Orthorhombic Zn5SeTe4 from first principles

The starting structure is that of ZnTe (F-43m), with 1/5 of the Te replaced by Se in one ordered arrangement.

Method
PBEsol: plane-wave DFT (GPAW), gave the structure
GLLB-SC: DFT with a model potential (GPAW), at the PBEsol geometry
PET-OMat-S: machine-learned potential, relaxed for itself

Computing times, on virtual CPUs of a shared server
Method | k-points | One run
PBEsol (GPAW) | 6×6×6 | 13 min on 8 CPUs
GLLB-SC (GPAW) | 6×6×6 | 25 min on 2 CPUs
PET-OMat-S | n/a | under 1 s on 1 CPU
One run is the wall time to compute the 10-atom cell from scratch, at fixed geometry with those k-points, plus any analysis of its bands, orbitals and charges, which differs between methods.

Spin-orbit coupling is left out of the properties listed below, though the crystal holds Te.

Structure
{"space_group": "Imm2 (No. 44)", "abc_angstrom": [4.227, 21.123, 5.955], "angles": [90, 90, 90], "sites": [["Zn", "2a", 0, 0, 0.5251], ["Zn", "4d", 0, 0.4065, 0.4935], ["Zn", "4d", 0, 0.2004, 0.4936], ["Se", "2b", 0, 0.5, 0.2491], ["Te", "4d", 0, 0.0971, 0.2512], ["Te", "4d", 0, 0.3029, 0.2496]]}

Stability
At 0 K, PET-OMat-S finds no imaginary vibration in a supercell of 80 atoms.

Properties
Property | Method and value
Band gap (eV) | PBEsol gives 1.07, GLLB-SC gives 1.90
Formation energy (eV/atom) | PBEsol gives −0.446, PET-OMat-S gives −0.514
Volume per atom (Å³) | PBEsol gives 26.59, PET-OMat-S gives 28.32
Bulk modulus (GPa) | PET-OMat-S gives 44
Harmonic-mean electron mass (m_e) | PBEsol gives 0.087
Harmonic-mean hole mass (m_e) | PBEsol gives 0.20

In PBEsol the gap is direct; the valence edge is mainly Te p; the conduction edge is mainly Zn s and Te s.

Experiment
A sample of this composition has been made, with a cell that fits F-43m (Suthagar et al., 2012).